Relaxed structures: Pt2Si

In Pt2Si, every Pt atom was replaced by Co, Ge or Pd. Each began in the structure of Pt2Si, and the atoms and the lattice relaxed within its symmetry.

Pt2Si (I4/mmm), relaxed in PBE (GPAW):
{"group": "I4/mmm", "cell": {"a": 3.973, "c": 6.034}, "sites": [["Pt", "4d", 0, 0.5, 0.25], ["Si", "2a", 0, 0, 0]]}

Co2Si (Fm-3m), spin-polarized, relaxed in PBE (GPAW):
{"group": "Fm-3m", "cell": {"a": 5.286}, "sites": [["Co", "8c", 0.25, 0.25, 0.25], ["Si", "4a", 0, 0, 0]]}

Co2Si (Fm-3m), spin-polarized, relaxed in RPBE (SIESTA):
{"group": "Fm-3m", "cell": {"a": 5.322}, "sites": [["Co", "8c", 0.25, 0.25, 0.25], ["Si", "4a", 0, 0, 0]]}

Ge2Si (Fm-3m), relaxed in PBE (GPAW):
{"group": "Fm-3m", "cell": {"a": 6.22}, "sites": [["Ge", "8c", 0.25, 0.25, 0.25], ["Si", "4a", 0, 0, 0]]}

Ge2Si (started in Fm-3m), relaxed in RPBE (SIESTA):
{"group": "I4/mmm", "cell": {"a": 4.459, "c": 6.324}, "sites": [["Ge", "4d", 0, 0.5, 0.25], ["Si", "2a", 0, 0, 0]]}

Pd2Si (I4/mmm), relaxed in RPBE (SIESTA):
{"group": "I4/mmm", "cell": {"a": 4.008, "c": 6.008}, "sites": [["Pd", "4d", 0, 0.5, 0.25], ["Si", "2a", 0, 0, 0]]}

Co2Si (I4/mmm), held on the lattice of Pt2Si, spin-polarized, relaxed in PBE (GPAW):
{"group": "I4/mmm", "cell": {"a": 3.973, "c": 6.034}, "sites": [["Co", "4d", 0, 0.5, 0.25], ["Si", "2a", 0, 0, 0]]}

Co2Si (I4/mmm), held on the lattice of Pt2Si, spin-polarized, relaxed in RPBE (SIESTA):
{"group": "I4/mmm", "cell": {"a": 3.988, "c": 6.086}, "sites": [["Co", "4d", 0, 0.5, 0.25], ["Si", "2a", 0, 0, 0]]}
